Relaxed structures: Ta2O5

Biaxial strain was applied to Ta2O5 in the (010) plane. Positive strain is tensile. The atoms and the rest of the lattice relaxed, so that the only stress is the imposed one.

Ta2O5 (C2/c), +0.75% biaxial strain in the (010) plane, relaxed in r2SCAN (VASP):
{"group": "C2/c", "cell": {"a": 12.949, "b": 4.842, "c": 5.579, "beta": 103.77}, "sites": [["O", "4e", 0, 0.1045, 0.25], ["O", "8f", 0.1109, 0.4463, 0.9788], ["O", "8f", 0.2053, 0.0695, 0.6273], ["Ta", "8f", 0.1402, 0.2456, 0.2684]]}

Ta2O5 (C2/c), +0.75% biaxial strain in the (010) plane, relaxed in PBEsol (Quantum ESPRESSO):
{"group": "C2/c", "cell": {"a": 12.924, "b": 4.833, "c": 5.566, "beta": 103.83}, "sites": [["O", "4e", 0, 0.1026, 0.25], ["O", "8f", 0.1109, 0.4474, 0.9801], ["O", "8f", 0.2057, 0.0698, 0.6275], ["Ta", "8f", 0.1404, 0.2448, 0.2708]]}

Ta2O5 (C2/c), +1.5% biaxial strain in the (010) plane, relaxed in r2SCAN (VASP):
{"group": "C2/c", "cell": {"a": 13.046, "b": 4.811, "c": 5.62, "beta": 103.77}, "sites": [["O", "4e", 0, 0.1063, 0.25], ["O", "8f", 0.1115, 0.4476, 0.9829], ["O", "8f", 0.2057, 0.068, 0.627], ["Ta", "8f", 0.1402, 0.245, 0.2703]]}

Ta2O5 (C2/c), +1.5% biaxial strain in the (010) plane, relaxed in PBEsol (Quantum ESPRESSO):
{"group": "C2/c", "cell": {"a": 13.02, "b": 4.802, "c": 5.608, "beta": 103.83}, "sites": [["O", "4e", 0, 0.1046, 0.25], ["O", "8f", 0.1115, 0.4487, 0.9842], ["O", "8f", 0.2061, 0.0683, 0.6271], ["Ta", "8f", 0.1404, 0.2443, 0.2728]]}

Ta2O5 (C2/c), +2.25% biaxial strain in the (010) plane, relaxed in r2SCAN (VASP):
{"group": "C2/c", "cell": {"a": 13.142, "b": 4.781, "c": 5.662, "beta": 103.77}, "sites": [["O", "4e", 0, 0.1081, 0.25], ["O", "8f", 0.1121, 0.4489, 0.9867], ["O", "8f", 0.2061, 0.0666, 0.6267], ["Ta", "8f", 0.1401, 0.2445, 0.272]]}

Ta2O5 (C2/c), +2.25% biaxial strain in the (010) plane, relaxed in PBEsol (Quantum ESPRESSO):
{"group": "C2/c", "cell": {"a": 13.116, "b": 4.771, "c": 5.649, "beta": 103.83}, "sites": [["O", "4e", 0, 0.1066, 0.25], ["O", "8f", 0.1121, 0.4501, 0.9881], ["O", "8f", 0.2065, 0.0667, 0.6268], ["Ta", "8f", 0.1404, 0.2438, 0.2746]]}

Ta2O5 (C2/c), +2.25% biaxial strain in the (010) plane, other dimensions held, relaxed in r2SCAN (VASP):
{"group": "C2/c", "cell": {"a": 13.142, "b": 4.873, "c": 5.662, "beta": 103.77}, "sites": [["O", "4e", 0, 0.1179, 0.25], ["O", "8f", 0.1139, 0.4511, 0.9884], ["O", "8f", 0.2051, 0.0653, 0.6261], ["Ta", "8f", 0.141, 0.2463, 0.2707]]}

Ta2O5 (C2/c), +2.25% biaxial strain in the (010) plane, other dimensions held, relaxed in PBEsol (Quantum ESPRESSO):
{"group": "C2/c", "cell": {"a": 13.116, "b": 4.863, "c": 5.649, "beta": 103.83}, "sites": [["O", "4e", 0, 0.117, 0.25], ["O", "8f", 0.1141, 0.4523, 0.9898], ["O", "8f", 0.2055, 0.0656, 0.626], ["Ta", "8f", 0.1413, 0.2458, 0.2735]]}
